Relaxed structures: W7Mo

The amount of Pb in W7Mo was varied, by putting it in place of one Mo atom in cells of 64 and 32 atoms. In each cell the atoms and the lattice relaxed.

Pb substituting for Mo in W7Mo (Pm-3), 12.5% Pb, relaxed in PBEsol (VASP):
{"group": "Pm-3", "cell": {"a": 10.08}, "sites": [["Mo", "1b", 0.5, 0.5, 0.5], ["Mo", "3c", 0, 0.5, 0.5], ["Mo", "3d", 0, 0, 0.5], ["Pb", "1a", 0, 0, 0], ["W", "8i", 0.2502, 0.2502, 0.2502], ["W", "12j", 0, 0.1268, 0.2567], ["W", "12j", 0, 0.3761, 0.2515], ["W", "12k", 0.1252, 0.2505, 0.5], ["W", "12k", 0.2504, 0.5, 0.3746]]}

Pb substituting for Mo in W7Mo (Pm-3), 25% Pb, relaxed in PBEsol (VASP):
{"group": "Im-3", "cell": {"a": 10.099}, "sites": [["Mo", "6b", 0, 0, 0.5], ["Pb", "2a", 0, 0, 0], ["W", "8c", 0.25, 0.25, 0.25], ["W", "24g", 0, 0.2515, 0.3759], ["W", "24g", 0, 0.2565, 0.1271]]}
